Crystal record: Ti2NbMo (Cmm2)

This crystal was modelled from Ti2WMo (Cmm2; itself made from Mo by substitution) by replacing W by Nb.

r2SCAN: meta-GGA DFT (VASP), gave the structure
PBEsol: plane-wave DFT (VASP), relaxed for itself
MACE-MPA-0: machine-learned potential, relaxed for itself

Computing times, on virtual CPUs of a shared Intel Xeon server
Method | k-points | One run
r2SCAN (VASP) | 14×14×4 | 5.5 min on 1 CPU
PBEsol (VASP) | 14×14×4 | 2 min on 1 CPU
rSCAN (VASP) | 14×14×4 | 5.2 min on 1 CPU
MACE-MPA-0 | n/a | under 1 s on 1 CPU
One run is the wall time to compute the 4-atom cell from scratch, at fixed geometry with those k-points, plus any analysis of its bands, orbitals and charges, which differs between methods.

A machine-learned potential finds that this structure, once disturbed, distorts and gains at least 9 meV per atom. The Fermi velocity is from interpolated bands, which at times puts it 10 to 20% too low. The density of states is a broadened average over interpolated bands, and can be 20% or more from the value at the Fermi level itself. A review of the runs doubts the density of states from r2SCAN (VASP), as the average over energy may be far from the value at the Fermi level itself, and can even change the other way.

The crystal is orthorhombic (Cmm2). Its primitive cell in fractional coordinates:
a, b, c = 2.838, 2.838, 9.038 Å; α, β, γ = 90°, 90°, 111.36°
Ti 0 0 0.4847
Ti 0.5 0.5 0.7531
Mo 0.5 0.5 0.2526
Nb 0 0 0.0097

Property | Method and value
Formation energy (eV/atom) | r2SCAN gives 0.008, PBEsol gives −0.002, MACE-MPA-0 gives 0.009
Volume per atom (Å³) | r2SCAN gives 16.95, PBEsol gives 16.40, MACE-MPA-0 gives 17.04
Density of states at E_F (states/eV per atom) | r2SCAN gives 1.39, PBEsol gives 1.52
Mean Fermi velocity (10⁵ m/s) | r2SCAN gives 2.6, PBEsol gives 2.6

It has no band gap in r2SCAN, and the states at the Fermi level are mainly Ti d.

At 0 K, MACE-MPA-0 finds it unstable, with imaginary vibration at the zone centre (down to 62i cm⁻¹).